Relaxed structures: Co8Pt

In Co8Pt, a fraction x of the Co atoms was replaced by Fe. Every composition used one cell of 9 atoms with 8 of these sites, and the atoms and the lattice relaxed.

Fe3Co5Pt (Imm2), spin-polarized, relaxed in r2SCAN:
{"group": "Imm2", "cell": {"a": 3.604, "b": 7.635, "c": 7.704}, "sites": [["Co", "2a", 0, 0, 0.3414], ["Co", "4d", 0, 0.3266, 0.3311], ["Co", "4d", 0, 0.3384, 0.9956], ["Fe", "2a", 0, 0, 0.6691], ["Fe", "4d", 0, 0.3284, 0.6678], ["Pt", "2a", 0, 0, 0.0004]]}

Fe6Co2Pt (Immm), spin-polarized, relaxed in r2SCAN:
{"group": "Immm", "cell": {"a": 2.867, "b": 8.644, "c": 8.832}, "sites": [["Co", "4g", 0, 0.334, 0], ["Fe", "4i", 0, 0, 0.3395], ["Fe", "8l", 0, 0.3265, 0.3288], ["Pt", "2a", 0, 0, 0]]}
